WZrTi2Si8 (Amm2)

This crystal was derived from HfZrTi2Si8 (Amm2; itself made from TiSi2 by substitution) by replacing Hf by W.

Method
The geometry is from r2SCAN (our DFT code, 500 eV cutoff) under symmetry constraints. Values from PBEsol (our DFT code) and the machine-learned potential PET-MAD-S 1.6 follow a separate relaxation.

Computing times, on virtual CPUs of a shared Intel Xeon (Granite Rapids) server
Method | k-points | One run
r2SCAN (our DFT code) | 9×5×9 | 2.5 min on 2 CPUs
r2SCAN (VASP) | 9×5×9 | not given
PBEsol (our DFT code) | 9×5×9 | 2.2 min on 1 CPU
r2SCAN+SOC (our DFT code) | 9×5×9 | 12 min on 2 CPUs
PET-MAD-S 1.6 | n/a | under 1 s on 1 CPU
One run is the wall time to compute the 12-atom cell from scratch, at fixed geometry with those k-points, plus any analysis of its bands, orbitals and charges, which differs between methods.

The density of states is a broadened average over interpolated bands, and can be 20% or more from the value at the Fermi level itself.

Structure
Orthorhombic, Amm2 (No. 38), with a = 7.121 Å, b = 3.551 Å, c = 13.976 Å
Si 4c (0.268, 0, 0.5509), 2b (1/2, 0, 0.4242), 4c (0.251, 0, 0.2550), 2b (1/2, 0, 0.7540), 2a (0, 0, 0.4427), 2a (0, 0, 0.7565)
Ti 4c (0.253, 0, 0.8955)
Zr 2a (0, 0, 0.1038)
W 2b (1/2, 0, 0.1160)

Stability
At 0 K, PET-MAD-S 1.6 finds it unstable, with imaginary vibration in a supercell of 24 atoms (down to 63i cm⁻¹).

Properties
Method | Formation energy (eV/atom) | Volume per atom (Å³) | Bulk modulus (GPa) | Density of states within 0.4 eV of E_F (states/eV per atom)
r2SCAN | −0.394 | 14.73 | n/a | 0.38
PBEsol | −0.519 | 14.47 | n/a | 0.40
PET-MAD-S 1.6 | −0.421 | 14.59 | 140 | n/a

It has no band gap in r2SCAN.